Computed properties of Rh12TiAl3 (Fmm2)

Rh12TiAl3 was built from Cu3Al (Pmmn) by replacing Cu by Rh, then replacing 25% of the Al by Ti in an ordered pattern.

r2SCAN: meta-GGA DFT (VASP), gave the structure
PBEsol: plane-wave DFT (GPAW), relaxed for itself
PET-MAD-S 1.6: machine-learned potential, relaxed for itself

Computing times, on virtual CPUs of a shared Intel Xeon server
Method | k-points | One run
r2SCAN (VASP) | 6×6×6 | not given
PBEsol (GPAW) | 6×6×6 | 4.9 min on 8 CPUs
PET-MAD-S 1.6 | n/a | under 1 s on 1 CPU
One run is the wall time to compute the 16-atom cell from scratch, at fixed geometry with those k-points, plus any analysis of its bands, orbitals and charges, which differs between methods.

The density of states is a broadened average over interpolated bands, and can be 20% or more from the value at the Fermi level itself. The k-mesh alone can make changes of about 3% in the density of states, so its trend here is hardly resolved.

data_Rh12TiAl3
_symmetry_space_group_name_H-M 'Fmm2'
_symmetry_Int_Tables_number 42
_cell_length_a 8.749
_cell_length_b 10.899
_cell_length_c 9.275
_cell_angle_alpha 90
_cell_angle_beta 90
_cell_angle_gamma 90
loop_
_atom_site_label
_atom_site_fract_x
_atom_site_fract_y
_atom_site_fract_z
Ti1 0 0 0.1636
Al1 0 0 0.667
Al2 0.25 0.25 0.3333
Rh1 0 0.2478 0.1663
Rh2 0.2485 0 0.3354
Rh3 0 0.3753 0.4121
Rh4 0 0.1238 0.4171
Rh5 0.2493 0.1262 0.0853

At 0 K, PET-MAD-S 1.6 finds no imaginary vibration at the zone centre. Its r2SCAN energy of mixing from Rh3Al and Rh3Ti in the Pmmn structure is +4 meV/atom.

Method | Formation energy (eV/atom) | Volume per atom (Å³) | Bulk modulus (GPa) | Density of states within 0.4 eV of E_F (states/eV per atom)
r2SCAN | −0.509 | 13.82 | n/a | 0.90
PBEsol | −0.469 | 13.73 | n/a | 0.99
PET-MAD-S 1.6 | −0.521 | 13.75 | 215 | n/a

It has no band gap in r2SCAN, and the states at the Fermi level are mainly Rh d.